Relaxed structures from a DFT study of Mn on Ti's site in TiO2 (P42/mnm)

They can include metastable forms and reference structures, such as a clean host or a free molecule. Learned potentials proposed many of the starting structures, and made any amorphous part.

A periodic cell (MnO52Ti25, charge +3), relaxed in r2SCAN:
78
Lattice="9.1927 0 -2.9531 0 4.5963 -8.8593 4.5963 9.1927 0" pbc="T T T"
O 8.358 5.454 -10.544
Ti 6.823 6.982 -10.352
O 10.103 8.279 -10.341
O 8.292 10.078 -10.325
Ti 11.512 11.535 -10.342
O 10.074 12.877 -10.337
Ti 4.622 4.6 -8.871
Mn 0.139 4.76 -8.858
O 1.341 5.959 -8.862
O 6.026 5.972 -8.883
O 10.578 5.98 -8.897
O 3.179 7.77 -8.861
O 7.817 7.753 -8.879
Ti 4.563 9.211 -8.854
Ti 9.246 9.179 -8.856
O 5.972 10.588 -8.866
O 7.801 12.382 -8.866
O 12.413 12.396 -8.884
Ti 9.204 4.549 -8.802
O 10.603 10.574 -8.84
O 5.469 12.942 -7.574
O 5.499 3.685 -7.374
O 3.694 5.494 -7.397
O 8.298 5.469 -7.412
Ti 6.904 6.896 -7.412
O 5.493 8.283 -7.385
O 10.087 8.276 -7.372
O 3.684 10.064 -7.372
O 8.29 10.077 -7.391
Ti 6.963 11.444 -7.42
Ti 11.462 11.45 -7.361
Ti 11.431 6.847 -7.324
Ti 2.39 6.949 -7.298
O 12.909 10.083 -7.349
O 3.149 3.208 -5.929
O 7.811 3.159 -5.881
Ti 4.608 4.62 -5.933
Ti 9.174 4.603 -5.869
O 5.99 5.991 -5.906
O 10.578 5.981 -5.904
O 3.202 7.788 -5.878
O 7.789 7.785 -5.911
Ti 4.616 9.2 -5.937
Ti 9.194 9.165 -5.887
O 5.969 10.608 -5.933
O 10.619 10.565 -5.889
Ti 2.292 2.267 -4.478
O 0.887 3.687 -4.454
Ti 6.841 2.385 -4.415
O 5.476 3.696 -4.425
O 10.094 3.691 -4.429
O 3.683 5.496 -4.439
O 8.284 5.489 -4.428
Ti 6.914 6.883 -4.443
Ti 11.519 6.952 -4.365
O 5.498 8.302 -4.405
O 10.065 8.282 -4.421
O 8.283 10.098 -4.435
O 8.342 0.851 -4.232
O 3.185 3.202 -2.985
O 7.794 3.202 -2.958
Ti 4.575 4.69 -2.966
Ti 4.607 9.172 -3.008
O 1.383 1.384 -2.911
O 6.003 1.378 -2.947
Ti 9.262 4.589 -2.947
O 5.964 6.024 -2.94
O 10.59 5.994 -2.946
O 3.206 7.798 -2.929
O 7.752 7.81 -2.935
O 12.387 7.785 -2.941
Ti 9.179 9.193 -2.943
Ti 2.376 2.363 -1.559
O 3.695 0.908 -1.466
O 5.483 3.699 -1.488
O 3.675 5.478 -1.474
Ti 6.962 6.831 -1.472
O 5.461 8.349 -1.281

A periodic cell (MnO52Ti25, charge +3, atomic moments summing to 2.1 μB), relaxed in r2SCAN:
78
Lattice="9.1927 0 -2.9531 0 4.5963 -8.8593 4.5963 9.1927 0" pbc="T T T"
O 8.334 5.468 -10.437
Ti 6.846 6.96 -10.35
O 10.1 8.289 -10.339
O 8.296 10.1 -10.337
Ti 11.508 11.517 -10.334
O 10.093 12.878 -10.338
Mn 0.031 4.616 -8.857
Ti 4.6 4.603 -8.864
O 1.362 5.943 -8.86
O 6.022 5.969 -8.877
O 10.566 5.988 -8.866
O 3.176 7.774 -8.862
O 7.816 7.776 -8.878
Ti 9.215 9.192 -8.856
O 5.985 10.573 -8.859
O 10.604 10.591 -8.86
O 7.798 12.392 -8.861
O 12.396 12.409 -8.866
Ti 9.236 4.539 -8.834
Ti 4.572 9.207 -8.848
O 0.897 3.708 -7.429
O 5.5 3.685 -7.378
O 3.707 5.499 -7.387
O 8.301 5.493 -7.398
Ti 2.31 6.887 -7.373
Ti 6.903 6.881 -7.396
Ti 11.469 6.879 -7.373
O 5.492 8.278 -7.387
O 10.098 8.291 -7.38
O 3.696 10.091 -7.381
O 8.297 10.091 -7.39
O 12.89 10.094 -7.378
Ti 6.894 11.496 -7.398
Ti 11.471 11.481 -7.368
O 3.191 3.203 -5.918
O 7.803 3.198 -5.899
Ti 4.612 4.589 -5.903
Ti 9.174 4.617 -5.892
O 6.001 5.989 -5.906
O 10.591 5.999 -5.902
O 3.194 7.784 -5.913
O 7.791 7.794 -5.908
Ti 4.605 9.174 -5.908
Ti 9.184 9.19 -5.906
O 5.984 10.588 -5.914
O 10.605 10.578 -5.892
O 8.32 0.901 -4.381
Ti 2.311 2.283 -4.443
Ti 6.919 2.303 -4.409
O 0.907 3.687 -4.427
O 5.495 3.694 -4.419
O 10.094 3.699 -4.429
O 3.685 5.495 -4.437
O 8.296 5.51 -4.423
Ti 6.887 6.906 -4.427
Ti 11.518 6.928 -4.427
O 5.493 8.288 -4.419
O 10.088 8.287 -4.424
O 8.294 10.096 -4.433
O 1.399 1.377 -2.954
O 3.185 3.19 -2.95
Ti 4.575 4.614 -2.968
Ti 9.242 4.607 -2.955
O 10.611 6.01 -2.952
O 3.216 7.8 -2.953
O 12.428 7.837 -2.955
Ti 4.577 9.223 -2.959
O 5.998 1.39 -2.95
O 7.803 3.211 -2.948
O 5.973 6.007 -2.937
O 7.767 7.814 -2.938
Ti 9.198 9.191 -2.948
O 3.698 0.904 -1.474
Ti 2.296 2.291 -1.484
O 5.487 3.693 -1.477
O 3.688 5.497 -1.474
Ti 6.93 6.856 -1.467
O 5.46 8.32 -1.381

A periodic cell (MnO52Ti25, charge +1, atomic moments summing to 2.1 μB), relaxed in r2SCAN:
78
Lattice="9.1927 0 -2.9531 0 4.5963 -8.8593 4.5963 9.1927 0" pbc="T T T"
O 8.31 5.486 -10.385
Ti 6.916 6.882 -10.346
O 10.095 8.299 -10.337
O 8.298 10.103 -10.336
Ti 11.514 11.515 -10.336
O 10.094 12.888 -10.337
Mn 0.005 4.599 -8.859
Ti 4.601 4.596 -8.857
Ti 9.184 4.601 -8.872
O 1.364 5.958 -8.86
O 6.01 5.984 -8.864
O 10.588 5.988 -8.858
O 3.181 7.772 -8.861
O 7.803 7.788 -8.864
Ti 4.59 9.181 -8.86
Ti 9.198 9.207 -8.862
O 5.993 10.575 -8.857
O 10.602 10.596 -8.861
O 7.8 12.39 -8.858
O 12.403 12.394 -8.858
O 0.882 3.713 -7.44
O 5.504 3.689 -7.376
O 3.705 5.497 -7.384
O 8.298 5.494 -7.394
Ti 2.285 6.873 -7.384
Ti 6.896 6.903 -7.388
O 5.493 8.284 -7.379
O 10.095 8.294 -7.383
O 3.693 10.085 -7.384
O 8.292 10.1 -7.383
O 12.891 10.087 -7.371
Ti 6.883 11.494 -7.393
Ti 11.491 11.477 -7.373
O 3.183 3.208 -5.916
O 7.811 3.188 -5.898
Ti 4.605 4.601 -5.903
Ti 9.206 4.6 -5.906
O 5.997 5.992 -5.904
O 10.599 6.001 -5.9
O 3.192 7.787 -5.914
O 7.795 7.796 -5.907
Ti 4.581 9.19 -5.904
Ti 9.194 9.186 -5.907
O 5.98 10.6 -5.913
O 10.609 10.581 -5.896
O 8.316 0.884 -4.372
Ti 2.302 2.306 -4.438
Ti 6.914 2.296 -4.418
O 0.9 3.702 -4.441
O 5.5 3.687 -4.428
O 10.099 3.705 -4.428
O 3.698 5.495 -4.428
O 8.298 5.504 -4.432
Ti 2.297 6.889 -4.425
Ti 6.899 6.887 -4.429
Ti 11.517 6.917 -4.423
O 5.495 8.294 -4.418
O 10.088 8.29 -4.428
O 8.289 10.099 -4.435
O 1.388 1.394 -2.954
O 5.993 1.398 -2.953
O 7.8 3.213 -2.954
Ti 9.213 4.607 -2.951
O 10.612 6.016 -2.951
O 3.205 7.8 -2.954
O 12.427 7.828 -2.953
Ti 9.192 9.194 -2.954
O 3.19 3.192 -2.949
Ti 4.597 4.585 -2.948
O 5.989 6 -2.946
O 7.782 7.803 -2.948
Ti 4.615 9.182 -2.937
O 3.699 0.899 -1.474
Ti 2.282 2.278 -1.476
O 5.496 3.685 -1.475
O 3.696 5.49 -1.475
Ti 6.883 6.903 -1.468
O 5.485 8.304 -1.428

A periodic cell (MnO52Ti25, charge -1, atomic moments summing to 3.9 μB), relaxed in r2SCAN:
78
Lattice="9.1927 0 -2.9531 0 4.5963 -8.8593 4.5963 9.1927 0" pbc="T T T"
Ti 11.508 11.496 -10.359
O 8.298 5.491 -10.348
Ti 6.909 6.882 -10.346
O 10.092 8.297 -10.331
O 8.286 10.09 -10.334
O 10.087 12.884 -10.334
Mn 0.003 4.596 -8.859
Ti 4.604 4.591 -8.858
Ti 9.197 4.594 -8.916
O 1.452 6.044 -8.857
O 6 5.991 -8.861
O 10.596 5.996 -8.857
O 3.218 7.816 -8.859
O 7.799 7.786 -8.861
Ti 9.206 9.206 -8.868
O 5.996 10.596 -8.858
O 7.799 12.393 -8.858
O 12.388 12.387 -8.857
Ti 4.604 9.183 -8.839
O 10.583 10.584 -8.845
O 0.896 3.698 -7.395
O 5.5 3.697 -7.38
O 3.709 5.502 -7.379
O 8.289 5.492 -7.389
Ti 2.29 6.888 -7.398
Ti 6.911 6.894 -7.389
O 5.506 8.295 -7.379
O 10.091 8.291 -7.381
O 3.7 10.09 -7.375
O 8.286 10.091 -7.38
O 12.893 10.095 -7.376
Ti 6.887 11.494 -7.376
Ti 11.501 11.48 -7.391
O 3.199 3.203 -5.909
O 7.798 3.19 -5.906
Ti 4.604 4.6 -5.903
Ti 9.203 4.608 -5.935
O 5.996 5.998 -5.904
O 10.586 5.987 -5.919
O 3.208 7.801 -5.893
O 7.798 7.791 -5.907
Ti 4.588 9.182 -5.876
Ti 9.193 9.188 -5.909
O 5.995 10.599 -5.905
O 10.595 10.585 -5.903
Ti 2.294 2.308 -4.422
Ti 6.908 2.293 -4.435
O 0.9 3.694 -4.436
O 5.507 3.697 -4.432
O 10.093 3.699 -4.436
O 3.703 5.498 -4.43
O 8.287 5.494 -4.433
Ti 2.303 6.893 -4.429
Ti 6.884 6.895 -4.424
Ti 11.504 6.899 -4.415
O 5.504 8.297 -4.423
O 10.085 8.287 -4.432
O 8.293 10.092 -4.431
O 12.898 10.09 -4.416
O 1.405 1.402 -2.954
O 5.994 1.395 -2.954
O 3.21 3.204 -2.966
O 7.797 3.193 -2.953
Ti 9.19 4.603 -2.972
O 5.994 6.002 -2.95
O 10.575 5.973 -2.953
O 12.341 7.745 -2.955
O 3.197 7.793 -2.955
O 7.793 7.797 -2.95
Ti 9.188 9.197 -2.954
Ti 4.59 4.581 -2.943
Ti 4.6 9.193 -2.895
O 3.706 0.905 -1.478
Ti 2.285 2.293 -1.454
O 5.507 3.699 -1.477
O 3.701 5.492 -1.481
Ti 6.885 6.901 -1.466
O 5.496 8.297 -1.464

A periodic cell (MnO52Ti25, charge -3), relaxed in r2SCAN:
78
Lattice="9.1927 0 -2.9531 0 4.5963 -8.8593 4.5963 9.1927 0" pbc="T T T"
Mn 9.198 4.604 -11.769
O 8.246 5.552 -10.362
Ti 11.522 11.502 -10.354
Ti 6.91 6.889 -10.332
O 10.093 8.291 -10.337
O 8.315 10.093 -10.34
O 10.103 12.906 -10.333
Ti 9.19 4.587 -9.048
O 1.39 5.994 -8.882
O 10.588 5.991 -8.853
Ti 9.205 9.209 -8.884
O 6.021 10.563 -8.853
O 10.599 10.601 -8.857
O 7.83 12.375 -8.854
O 12.404 12.402 -8.871
Ti 4.615 4.582 -8.846
O 5.987 6.01 -8.84
O 3.202 7.797 -8.838
O 7.792 7.812 -8.842
Ti 4.619 9.186 -8.809
O 5.509 3.71 -7.375
O 3.691 5.484 -7.376
O 8.287 5.507 -7.394
Ti 2.244 6.842 -7.386
Ti 6.929 6.875 -7.373
O 5.496 8.296 -7.36
O 10.109 8.293 -7.38
O 3.708 10.096 -7.365
O 8.312 10.083 -7.375
O 12.888 10.103 -7.364
Ti 6.883 11.489 -7.354
Ti 11.534 11.463 -7.374
O 5.555 12.844 -7.419
Ti 9.214 4.623 -5.983
O 3.212 3.193 -5.88
O 7.801 3.209 -5.916
Ti 4.596 4.58 -5.888
O 5.994 6.003 -5.897
O 10.597 6.004 -5.913
O 3.202 7.796 -5.901
O 7.803 7.799 -5.899
Ti 9.193 9.201 -5.911
O 6.001 10.583 -5.882
O 10.594 10.602 -5.917
Ti 4.583 9.162 -5.831
O 8.261 0.939 -4.38
Ti 2.263 2.319 -4.398
Ti 6.916 2.296 -4.419
O 0.907 3.692 -4.439
O 5.498 3.715 -4.427
O 10.099 3.717 -4.437
O 3.694 5.509 -4.427
O 8.303 5.509 -4.438
Ti 2.315 6.912 -4.404
Ti 6.864 6.914 -4.414
Ti 11.524 6.934 -4.383
O 5.506 8.292 -4.404
O 10.1 8.308 -4.425
O 8.293 10.088 -4.427
O 5.97 1.427 -2.952
O 3.203 3.202 -2.956
O 7.78 3.235 -2.952
Ti 9.176 4.617 -2.995
O 6.001 5.993 -2.952
O 7.805 7.797 -2.953
O 12.413 7.808 -2.951
O 1.396 1.396 -2.931
Ti 4.594 4.595 -2.92
O 10.599 6.005 -2.947
O 3.211 7.805 -2.944
Ti 9.182 9.217 -2.949
Ti 4.615 9.217 -2.754
O 3.706 0.901 -1.467
O 5.478 3.706 -1.464
O 3.697 5.497 -1.467
Ti 2.297 2.321 -1.416
Ti 6.89 6.923 -1.447
O 5.535 8.26 -1.432

A periodic cell (MnO52Ti25, charge -3, atomic moments summing to 3.9 μB), relaxed in r2SCAN:
78
Lattice="9.1927 0 -2.9531 0 4.5963 -8.8593 4.5963 9.1927 0" pbc="T T T"
Ti 11.503 11.495 -10.362
Ti 6.918 6.867 -10.343
O 10.088 8.288 -10.327
O 8.297 10.084 -10.341
O 10.093 12.891 -10.327
O 8.249 5.54 -10.219
Mn 0.002 4.596 -8.859
Ti 4.601 4.601 -8.855
Ti 9.197 4.589 -8.893
O 1.442 6.027 -8.856
O 3.216 7.817 -8.856
Ti 9.191 9.21 -8.874
O 5.993 10.602 -8.859
O 10.575 10.59 -8.853
O 7.787 12.398 -8.858
O 12.379 12.395 -8.853
O 5.969 6.014 -8.841
O 10.597 5.995 -8.849
O 7.775 7.82 -8.847
Ti 4.61 9.186 -8.842
O 5.49 3.701 -7.391
O 3.694 5.492 -7.374
O 8.287 5.509 -7.364
Ti 2.286 6.883 -7.393
Ti 6.911 6.901 -7.389
O 5.5 8.299 -7.382
O 10.092 8.292 -7.382
O 3.706 10.098 -7.379
O 8.296 10.085 -7.376
O 12.887 10.102 -7.403
Ti 6.878 11.503 -7.364
Ti 11.492 11.492 -7.398
O 0.94 3.649 -7.267
O 3.228 3.181 -5.894
O 7.772 3.225 -5.921
Ti 4.598 4.59 -5.893
Ti 9.204 4.604 -5.937
O 6 5.994 -5.908
O 10.584 5.987 -5.914
O 3.209 7.8 -5.897
O 7.794 7.794 -5.903
Ti 4.59 9.183 -5.875
Ti 9.197 9.199 -5.918
O 6.021 10.562 -5.89
O 10.566 10.608 -5.917
O 12.853 10.139 -4.544
Ti 2.302 2.296 -4.416
Ti 6.916 2.285 -4.446
O 0.907 3.686 -4.409
O 5.498 3.702 -4.435
O 10.087 3.69 -4.433
O 3.701 5.497 -4.43
O 8.294 5.489 -4.429
Ti 2.301 6.894 -4.429
Ti 6.883 6.888 -4.423
Ti 11.508 6.905 -4.42
O 5.506 8.279 -4.448
O 10.1 8.296 -4.438
O 8.304 10.087 -4.421
O 1.415 1.394 -2.959
O 6.006 1.389 -2.953
O 3.217 3.197 -2.958
O 7.8 3.187 -2.952
Ti 9.183 4.603 -2.969
O 6.017 5.968 -2.965
O 10.578 5.972 -2.956
O 3.198 7.793 -2.963
O 7.825 7.775 -2.97
O 12.351 7.76 -2.955
Ti 9.192 9.187 -2.957
Ti 4.602 4.578 -2.939
Ti 4.597 9.199 -2.919
O 5.544 8.248 -1.592
O 3.701 0.897 -1.485
O 5.496 3.705 -1.471
O 3.706 5.5 -1.485
Ti 6.874 6.921 -1.47
Ti 2.29 2.294 -1.448

A periodic cell (MnO52Ti25, charge -2, atomic moments summing to 4.8 μB), relaxed in r2SCAN:
78
Lattice="9.1927 0 -2.9531 0 4.5963 -8.8593 4.5963 9.1927 0" pbc="T T T"
Ti 11.513 11.501 -10.356
Ti 6.941 6.848 -10.339
O 10.089 8.289 -10.329
O 8.296 10.082 -10.342
O 10.095 12.892 -10.327
O 8.256 5.531 -10.23
Mn 0.002 4.596 -8.859
Ti 4.604 4.614 -8.852
Ti 9.202 4.587 -8.879
O 1.438 6.028 -8.858
O 3.213 7.813 -8.857
Ti 4.61 9.173 -8.857
Ti 9.182 9.218 -8.867
O 5.997 10.602 -8.857
O 10.579 10.59 -8.856
O 7.789 12.393 -8.859
O 12.387 12.39 -8.851
O 5.968 6.008 -8.838
O 10.594 5.996 -8.847
O 7.784 7.815 -8.84
O 5.492 3.7 -7.39
O 3.691 5.494 -7.375
O 8.293 5.503 -7.367
Ti 2.276 6.885 -7.397
Ti 6.917 6.897 -7.382
O 5.5 8.299 -7.382
O 10.095 8.29 -7.38
O 3.702 10.099 -7.379
O 8.296 10.086 -7.374
O 12.885 10.097 -7.399
Ti 6.862 11.522 -7.376
Ti 11.485 11.494 -7.392
O 0.939 3.658 -7.28
O 3.226 3.187 -5.889
O 7.781 3.217 -5.928
Ti 4.594 4.587 -5.89
Ti 9.205 4.598 -5.916
O 5.996 5.995 -5.907
O 10.588 5.99 -5.913
O 3.205 7.798 -5.899
O 7.797 7.793 -5.904
Ti 4.589 9.191 -5.896
Ti 9.2 9.201 -5.921
O 6.012 10.571 -5.883
O 10.568 10.601 -5.923
O 12.855 10.13 -4.531
Ti 2.309 2.294 -4.42
Ti 6.932 2.266 -4.436
O 0.909 3.691 -4.412
O 5.497 3.703 -4.437
O 10.091 3.689 -4.432
O 3.699 5.498 -4.431
O 8.294 5.489 -4.429
Ti 2.301 6.894 -4.429
Ti 6.877 6.891 -4.43
Ti 11.518 6.903 -4.415
O 5.501 8.285 -4.444
O 10.103 8.294 -4.436
O 8.302 10.088 -4.422
O 1.406 1.398 -2.961
O 6.004 1.396 -2.952
O 3.214 3.199 -2.955
O 7.797 3.186 -2.954
Ti 9.184 4.615 -2.954
O 6.01 5.972 -2.971
O 10.581 5.975 -2.955
O 3.199 7.792 -2.965
O 7.826 7.78 -2.974
O 12.355 7.76 -2.954
Ti 9.19 9.174 -2.96
Ti 4.612 4.57 -2.945
Ti 4.592 9.201 -2.932
O 5.538 8.257 -1.581
O 3.699 0.896 -1.485
Ti 2.28 2.287 -1.455
O 5.497 3.707 -1.469
O 3.705 5.5 -1.483
Ti 6.853 6.94 -1.473

A periodic cell (MnO52Ti25, atomic moments summing to 2.9 μB), relaxed in r2SCAN:
78
Lattice="9.1927 0 -2.9531 0 4.5963 -8.8593 4.5963 9.1927 0" pbc="T T T"
O 8.312 5.481 -10.383
Ti 6.915 6.881 -10.344
O 10.096 8.301 -10.34
O 8.298 10.102 -10.338
Ti 11.514 11.514 -10.332
O 10.095 12.89 -10.339
Mn 0.004 4.599 -8.859
Ti 4.6 4.592 -8.856
Ti 9.189 4.593 -8.873
O 1.358 5.956 -8.86
O 6.009 5.984 -8.865
O 10.586 5.991 -8.857
O 3.177 7.769 -8.861
O 7.805 7.788 -8.865
Ti 4.59 9.177 -8.86
Ti 9.194 9.21 -8.861
O 5.99 10.58 -8.861
O 10.6 10.598 -8.862
O 7.796 12.387 -8.86
O 12.401 12.394 -8.856
O 0.884 3.712 -7.43
O 5.499 3.693 -7.379
O 3.699 5.494 -7.385
O 8.298 5.495 -7.391
Ti 2.283 6.874 -7.381
Ti 6.896 6.899 -7.389
O 5.492 8.284 -7.384
O 10.095 8.296 -7.384
O 3.695 10.085 -7.385
O 8.292 10.097 -7.384
O 12.89 10.087 -7.374
Ti 6.873 11.499 -7.391
Ti 11.487 11.48 -7.37
O 3.189 3.202 -5.915
O 7.81 3.191 -5.899
Ti 4.607 4.598 -5.9
Ti 9.203 4.603 -5.91
O 5.997 5.993 -5.904
O 10.598 6.002 -5.898
O 3.195 7.787 -5.915
O 7.796 7.794 -5.907
Ti 4.586 9.188 -5.901
Ti 9.19 9.188 -5.911
O 5.982 10.598 -5.912
O 10.604 10.585 -5.897
Ti 2.306 2.304 -4.441
Ti 6.924 2.289 -4.42
O 0.902 3.702 -4.438
O 5.5 3.691 -4.428
O 10.097 3.704 -4.427
O 3.697 5.492 -4.427
O 8.3 5.504 -4.428
Ti 2.299 6.891 -4.427
Ti 6.898 6.889 -4.426
Ti 11.517 6.916 -4.426
O 5.495 8.293 -4.421
O 10.093 8.295 -4.427
O 8.294 10.095 -4.432
O 12.91 10.077 -4.382
O 1.392 1.395 -2.956
O 5.997 1.401 -2.952
O 7.803 3.208 -2.952
Ti 9.211 4.612 -2.951
O 10.616 6.02 -2.952
O 3.207 7.797 -2.955
O 12.435 7.833 -2.953
Ti 9.194 9.196 -2.954
O 3.192 3.19 -2.949
Ti 4.6 4.579 -2.95
O 5.988 6 -2.946
O 7.784 7.804 -2.947
Ti 4.61 9.191 -2.937
O 3.698 0.898 -1.472
Ti 2.281 2.277 -1.478
O 5.494 3.687 -1.474
O 3.697 5.488 -1.473
Ti 6.882 6.904 -1.47
O 5.482 8.309 -1.43

A periodic cell (MnO128Ti63, charge +3), relaxed in r2SCAN:
192
Lattice="-9.1927 -9.1927 0 9.1927 -9.1927 0 0 -9.1927 11.8124" pbc="T T T"
Mn 0.166 -18.192 0.001
O -1.394 -15.174 0
O 3.195 -15.185 0
Ti -4.606 -13.76 0
Ti 0.022 -13.777 0.001
Ti 4.635 -13.748 0
O -3.201 -12.385 0.001
O 1.404 -12.379 0
O 6.009 -12.37 0
O -5.982 -10.581 0
O -1.393 -10.584 0.001
O 3.2 -10.583 0
O 7.81 -10.569 0.002
Ti -4.581 -9.172 0
Ti 0.001 -9.184 0.001
Ti 4.591 -9.196 0
O -7.818 -7.828 0
O -3.19 -7.784 0
O 1.401 -7.785 0
O 6.012 -7.799 0
O -1.393 -5.988 0
O 3.208 -5.975 0
Ti -0.01 -4.591 0
O 1.389 -3.175 0.001
O -0.829 -17.501 1.293
O -8.317 -10.02 1.312
Ti 6.95 -11.427 1.445
Ti -2.35 -16.026 1.467
O -3.694 -14.68 1.469
O 0.92 -14.69 1.465
O -5.498 -12.874 1.477
O -0.896 -12.887 1.478
O 3.705 -12.879 1.478
Ti -6.854 -11.508 1.462
Ti -2.292 -11.483 1.477
Ti 2.303 -11.483 1.478
O -3.694 -10.082 1.48
O 0.904 -10.083 1.477
O 5.496 -10.088 1.478
O -5.498 -8.268 1.466
O -0.896 -8.286 1.479
O 3.707 -8.277 1.475
Ti -2.294 -6.884 1.479
Ti 2.303 -6.882 1.467
O -3.691 -5.482 1.478
O 0.91 -5.48 1.476
O -0.901 -3.691 1.478
Ti 2.407 -15.984 1.567
O -3.161 -16.998 2.93
O 1.399 -16.982 2.906
O -1.367 -15.217 2.924
Ti 4.663 -13.714 2.944
O -7.812 -12.345 2.933
O -6.027 -10.555 2.929
O 7.831 -10.55 2.931
Ti 0.006 -9.186 2.936
Ti 4.602 -9.191 2.948
O 3.208 -5.981 2.949
Ti -0.001 -4.582 2.948
Ti 0.027 -18.386 3.002
O 3.215 -15.166 2.987
Ti -4.588 -13.775 2.991
Ti 0.013 -13.778 2.953
O -3.199 -12.386 2.951
O 1.406 -12.387 2.956
O 6.012 -12.367 2.956
O -1.392 -10.583 2.954
O 3.199 -10.581 2.956
Ti -4.585 -9.178 2.954
O -3.199 -7.779 2.956
O 1.404 -7.783 2.95
O -1.391 -5.988 2.957
O 0.907 -19.262 4.402
O -0.881 -17.48 4.396
O 3.694 -17.476 4.43
Ti -2.29 -16.082 4.423
O -3.686 -14.682 4.423
O 0.905 -14.688 4.43
O 5.508 -14.672 4.432
O -5.494 -12.877 4.425
O -0.902 -12.893 4.422
O 3.707 -12.875 4.434
O 8.296 -12.874 4.431
Ti -6.885 -11.491 4.423
Ti -2.294 -11.486 4.424
Ti 2.305 -11.481 4.435
Ti 6.896 -11.484 4.438
O -3.702 -10.088 4.422
O 0.902 -10.083 4.436
O 5.506 -10.085 4.429
O -0.896 -8.285 4.434
O 3.708 -8.277 4.426
Ti -2.294 -6.88 4.434
Ti 2.308 -6.88 4.407
O 0.912 -5.48 4.427
Ti 2.276 -16.107 4.476
O 1.398 -21.565 5.898
O -1.392 -19.772 5.909
O 3.196 -19.771 5.898
Ti -4.594 -18.373 5.902
Ti -0.015 -18.383 5.945
Ti 4.598 -18.373 5.911
O -3.183 -16.984 5.896
O 1.395 -16.985 5.916
O -5.991 -15.181 5.912
O -1.389 -15.187 5.897
O 3.2 -15.181 5.9
Ti -9.186 -13.783 5.903
Ti -4.59 -13.787 5.932
Ti 0.006 -13.782 5.91
Ti 4.598 -13.789 5.88
O -3.191 -12.379 5.913
O 1.398 -12.372 5.916
O 6.001 -12.379 5.9
O -1.39 -10.578 5.903
O 3.195 -10.578 5.915
Ti -0.013 -9.192 5.869
O -3.183 -7.79 5.916
O 1.395 -7.791 5.897
O -1.388 -5.994 5.916
Ti -6.915 -16.103 7.335
O -0.901 -22.085 7.392
Ti -2.295 -20.678 7.392
Ti 2.306 -20.674 7.377
O -3.702 -19.282 7.391
O 0.902 -19.276 7.376
O -5.498 -17.476 7.383
O -0.897 -17.478 7.379
O 3.708 -17.469 7.386
Ti -2.296 -16.073 7.379
Ti 2.307 -16.071 7.407
Ti 6.903 -16.083 7.389
O -8.287 -14.688 7.383
O -3.686 -14.673 7.38
O 0.911 -14.672 7.386
O 5.505 -14.683 7.39
O -5.485 -12.875 7.379
O -0.897 -12.874 7.383
O 3.699 -12.877 7.388
Ti -2.295 -11.481 7.379
Ti 2.309 -11.489 7.388
O -3.685 -10.083 7.383
O 0.907 -10.07 7.411
O -0.879 -8.286 7.418
O -5.977 -15.166 8.826
Ti 4.606 -13.776 8.822
Ti 0.027 -9.189 8.812
Ti 0.014 -22.968 8.86
O -3.199 -21.579 8.863
O 1.407 -21.58 8.857
O -1.393 -19.776 8.859
O 3.2 -19.773 8.856
Ti -4.585 -18.369 8.859
Ti 0.006 -18.379 8.877
Ti 4.602 -18.382 8.865
O -7.792 -16.982 8.906
O -3.198 -16.973 8.856
O 1.404 -16.976 8.863
O 6.032 -16.998 8.882
O -1.392 -15.181 8.856
O 3.208 -15.173 8.863
O 7.825 -15.216 8.888
Ti -0.004 -13.777 8.865
Ti -4.528 -13.711 8.869
O -3.18 -12.366 8.855
O 1.381 -12.346 8.88
O -1.363 -10.551 8.881
O 3.166 -10.555 8.885
Ti -6.786 -15.982 10.246
O 0.92 -23.883 10.348
O -0.895 -22.079 10.335
O 3.705 -22.072 10.335
Ti -2.291 -20.676 10.34
Ti 2.304 -20.675 10.334
O -3.694 -19.275 10.334
O 0.903 -19.276 10.335
O 5.497 -19.28 10.335
O -5.498 -17.461 10.347
O -0.897 -17.479 10.334
O 3.707 -17.469 10.338
Ti -2.295 -16.077 10.335
Ti 2.302 -16.074 10.346
Ti 6.847 -16.022 10.345
O -3.691 -14.675 10.334
O 0.91 -14.672 10.336
O 5.499 -14.68 10.343
O -0.901 -12.883 10.335
O 3.694 -12.874 10.337
Ti 2.337 -11.511 10.345
Ti -2.238 -11.422 10.374
O 8.364 -17.501 10.517
O 0.876 -10.02 10.503
